Relaxed structures: FeN

Hydrostatic pressure was applied to FeN. The atoms and the lattice relaxed at each pressure.

FeN (F-43m), at 3 GPa, relaxed in PBE (GPAW) (doubtful):
{"group": "F-43m", "cell": {"a": 4.235}, "sites": [["Fe", "4a", 0, 0, 0], ["N", "4c", 0.25, 0.25, 0.25]]}

FeN (F-43m), at 3 GPa, relaxed in LDA (Quantum ESPRESSO) (doubtful):
{"group": "F-43m", "cell": {"a": 4.13}, "sites": [["Fe", "4a", 0, 0, 0], ["N", "4c", 0.25, 0.25, 0.25]]}

FeN (F-43m), at 3 GPa, relaxed in r2SCAN (VASP) (doubtful):
{"group": "F-43m", "cell": {"a": 4.194}, "sites": [["Fe", "4a", 0, 0, 0], ["N", "4c", 0.25, 0.25, 0.25]]}

FeN (F-43m), at 3 GPa, relaxed in PBEsol (SIESTA) (doubtful):
{"group": "F-43m", "cell": {"a": 4.175}, "sites": [["Fe", "4a", 0, 0, 0], ["N", "4c", 0.25, 0.25, 0.25]]}

FeN (F-43m), at 6 GPa, relaxed in PBE (GPAW) (doubtful):
{"group": "F-43m", "cell": {"a": 4.22}, "sites": [["Fe", "4a", 0, 0, 0], ["N", "4c", 0.25, 0.25, 0.25]]}

FeN (F-43m), at 6 GPa, relaxed in LDA (Quantum ESPRESSO) (doubtful):
{"group": "F-43m", "cell": {"a": 4.117}, "sites": [["Fe", "4a", 0, 0, 0], ["N", "4c", 0.25, 0.25, 0.25]]}

FeN (F-43m), at 6 GPa, relaxed in r2SCAN (VASP) (doubtful):
{"group": "F-43m", "cell": {"a": 4.181}, "sites": [["Fe", "4a", 0, 0, 0], ["N", "4c", 0.25, 0.25, 0.25]]}

FeN (F-43m), at 6 GPa, relaxed in PBEsol (SIESTA) (doubtful):
{"group": "F-43m", "cell": {"a": 4.162}, "sites": [["Fe", "4a", 0, 0, 0], ["N", "4c", 0.25, 0.25, 0.25]]}

FeN (F-43m), at 12 GPa, relaxed in PBE (GPAW) (doubtful):
{"group": "F-43m", "cell": {"a": 4.193}, "sites": [["Fe", "4a", 0, 0, 0], ["N", "4c", 0.25, 0.25, 0.25]]}

FeN (F-43m), at 12 GPa, relaxed in LDA (Quantum ESPRESSO) (doubtful):
{"group": "F-43m", "cell": {"a": 4.095}, "sites": [["Fe", "4a", 0, 0, 0], ["N", "4c", 0.25, 0.25, 0.25]]}

FeN (F-43m), at 12 GPa, relaxed in r2SCAN (VASP) (doubtful):
{"group": "F-43m", "cell": {"a": 4.156}, "sites": [["Fe", "4a", 0, 0, 0], ["N", "4c", 0.25, 0.25, 0.25]]}

FeN (F-43m), at 12 GPa, relaxed in PBEsol (SIESTA) (doubtful):
{"group": "F-43m", "cell": {"a": 4.137}, "sites": [["Fe", "4a", 0, 0, 0], ["N", "4c", 0.25, 0.25, 0.25]]}
